Relaxed structures: Hf3CoNi2Si3

In Hf3CoNi2Si3, every Hf atom was replaced by Nb or Ta. Each began in the structure of Hf3CoNi2Si3, and the atoms and the lattice relaxed within its symmetry.

Hf3CoNi2Si3 (P3m1), unstable to distortion according to a learned potential, relaxed in SG4 (VASP):
{"group": "P3m1", "cell": {"a": 3.926, "c": 10.752}, "sites": [["Co", "1a", 0, 0, 0.9928], ["Hf", "1a", 0, 0, 0.2245], ["Hf", "1a", 0, 0, 0.7592], ["Hf", "1c", "2/3", "1/3", 0.4425], ["Ni", "1b", "1/3", "2/3", 0.3405], ["Ni", "1c", "2/3", "1/3", 0.6749], ["Si", "1b", "1/3", "2/3", 0.0479], ["Si", "1b", "1/3", "2/3", 0.5999], ["Si", "1c", "2/3", "1/3", 0.9179]]}

Nb3CoNi2Si3 (P3m1), unstable to distortion according to a learned potential, relaxed in r2SCAN (VASP):
{"group": "P3m1", "cell": {"a": 3.849, "c": 10.622}, "sites": [["Co", "1a", 0, 0, 0.9904], ["Nb", "1a", 0, 0, 0.2293], ["Nb", "1a", 0, 0, 0.7603], ["Nb", "1c", "2/3", "1/3", 0.4369], ["Ni", "1b", "1/3", "2/3", 0.314], ["Ni", "1c", "2/3", "1/3", 0.682], ["Si", "1b", "1/3", "2/3", 0.0676], ["Si", "1b", "1/3", "2/3", 0.5979], ["Si", "1c", "2/3", "1/3", 0.9216]]}

Nb3CoNi2Si3 (P3m1), unstable to distortion according to a learned potential, relaxed in PBEsol (VASP):
{"group": "P3m1", "cell": {"a": 3.836, "c": 10.535}, "sites": [["Co", "1a", 0, 0, 0.991], ["Nb", "1a", 0, 0, 0.23], ["Nb", "1a", 0, 0, 0.7596], ["Nb", "1c", "2/3", "1/3", 0.4375], ["Ni", "1b", "1/3", "2/3", 0.3153], ["Ni", "1c", "2/3", "1/3", 0.6813], ["Si", "1b", "1/3", "2/3", 0.0696], ["Si", "1b", "1/3", "2/3", 0.5957], ["Si", "1c", "2/3", "1/3", 0.9201]]}

Nb3CoNi2Si3 (P3m1), unstable to distortion according to a learned potential, relaxed in SG4 (VASP):
{"group": "P3m1", "cell": {"a": 3.834, "c": 10.53}, "sites": [["Co", "1a", 0, 0, 0.991], ["Nb", "1a", 0, 0, 0.2297], ["Nb", "1a", 0, 0, 0.7595], ["Nb", "1c", "2/3", "1/3", 0.4378], ["Ni", "1b", "1/3", "2/3", 0.316], ["Ni", "1c", "2/3", "1/3", 0.681], ["Si", "1b", "1/3", "2/3", 0.0694], ["Si", "1b", "1/3", "2/3", 0.5955], ["Si", "1c", "2/3", "1/3", 0.92]]}

Ta3CoNi2Si3 (P3m1), unstable to distortion according to a learned potential, relaxed in r2SCAN (VASP):
{"group": "P3m1", "cell": {"a": 3.863, "c": 10.523}, "sites": [["Co", "1a", 0, 0, 0.9908], ["Ni", "1b", "1/3", "2/3", 0.3176], ["Ni", "1c", "2/3", "1/3", 0.6794], ["Si", "1b", "1/3", "2/3", 0.0697], ["Si", "1b", "1/3", "2/3", 0.5971], ["Si", "1c", "2/3", "1/3", 0.9198], ["Ta", "1a", 0, 0, 0.232], ["Ta", "1a", 0, 0, 0.7596], ["Ta", "1c", "2/3", "1/3", 0.4339]]}

Ta3CoNi2Si3 (P3m1), unstable to distortion according to a learned potential, relaxed in PBEsol (VASP):
{"group": "P3m1", "cell": {"a": 3.855, "c": 10.445}, "sites": [["Co", "1a", 0, 0, 0.9912], ["Ni", "1b", "1/3", "2/3", 0.3199], ["Ni", "1c", "2/3", "1/3", 0.6786], ["Si", "1b", "1/3", "2/3", 0.0708], ["Si", "1b", "1/3", "2/3", 0.5952], ["Si", "1c", "2/3", "1/3", 0.9189], ["Ta", "1a", 0, 0, 0.2325], ["Ta", "1a", 0, 0, 0.7587], ["Ta", "1c", "2/3", "1/3", 0.4342]]}

Ta3CoNi2Si3 (P3m1), unstable to distortion according to a learned potential, relaxed in SG4 (VASP):
{"group": "P3m1", "cell": {"a": 3.854, "c": 10.442}, "sites": [["Co", "1a", 0, 0, 0.9912], ["Ni", "1b", "1/3", "2/3", 0.3206], ["Ni", "1c", "2/3", "1/3", 0.6784], ["Si", "1b", "1/3", "2/3", 0.0706], ["Si", "1b", "1/3", "2/3", 0.595], ["Si", "1c", "2/3", "1/3", 0.9189], ["Ta", "1a", 0, 0, 0.2322], ["Ta", "1a", 0, 0, 0.7586], ["Ta", "1c", "2/3", "1/3", 0.4345]]}

Nb3CoNi2Si3 (P3m1), held on the lattice of Hf3CoNi2Si3, relaxed in r2SCAN (VASP):
{"group": "P3m1", "cell": {"a": 3.937, "c": 10.808}, "sites": [["Co", "1a", 0, 0, 0.9897], ["Nb", "1a", 0, 0, 0.2297], ["Nb", "1a", 0, 0, 0.7605], ["Nb", "1c", "2/3", "1/3", 0.4353], ["Ni", "1b", "1/3", "2/3", 0.3125], ["Ni", "1c", "2/3", "1/3", 0.6826], ["Si", "1b", "1/3", "2/3", 0.0684], ["Si", "1b", "1/3", "2/3", 0.601], ["Si", "1c", "2/3", "1/3", 0.9202]]}

Nb3CoNi2Si3 (P3m1), held on the lattice of Hf3CoNi2Si3, relaxed in PBEsol (VASP):
{"group": "P3m1", "cell": {"a": 3.928, "c": 10.734}, "sites": [["Co", "1a", 0, 0, 0.9902], ["Nb", "1a", 0, 0, 0.2305], ["Nb", "1a", 0, 0, 0.7597], ["Nb", "1c", "2/3", "1/3", 0.4361], ["Ni", "1b", "1/3", "2/3", 0.3138], ["Ni", "1c", "2/3", "1/3", 0.6817], ["Si", "1b", "1/3", "2/3", 0.0703], ["Si", "1b", "1/3", "2/3", 0.5988], ["Si", "1c", "2/3", "1/3", 0.9189]]}

Nb3CoNi2Si3 (P3m1), held on the lattice of Hf3CoNi2Si3, relaxed in SG4 (VASP):
{"group": "P3m1", "cell": {"a": 3.925, "c": 10.753}, "sites": [["Co", "1a", 0, 0, 0.9903], ["Nb", "1a", 0, 0, 0.23], ["Nb", "1a", 0, 0, 0.7598], ["Nb", "1c", "2/3", "1/3", 0.4365], ["Ni", "1b", "1/3", "2/3", 0.3144], ["Ni", "1c", "2/3", "1/3", 0.6815], ["Si", "1b", "1/3", "2/3", 0.0701], ["Si", "1b", "1/3", "2/3", 0.5987], ["Si", "1c", "2/3", "1/3", 0.9187]]}
